Relaxed structures: TaNi3

In TaNi3, every Ta atom was replaced by Nb, Mo or Sb. Each began in the structure of TaNi3, and the atoms and the lattice relaxed within its symmetry.

SbNi3 (Pmmn), relaxed in PBEsol (VASP):
{"group": "Pmmn", "origin": 2, "cell": {"a": 4.22, "b": 5.255, "c": 4.478}, "sites": [["Ni", "2b", 0.25, 0.75, 0.6846], ["Ni", "4e", 0.25, 0.5002, 0.1711], ["Sb", "2a", 0.25, 0.25, 0.6769]]}

MoNi3 (Pmmn), held on the lattice of TaNi3, relaxed in PBEsol (VASP):
{"group": "Pmmn", "origin": 2, "cell": {"a": 4.193, "b": 5.046, "c": 4.493}, "sites": [["Mo", "2a", 0.25, 0.25, 0.6546], ["Ni", "2b", 0.25, 0.75, 0.6644], ["Ni", "4e", 0.25, 0.501, 0.1601]]}
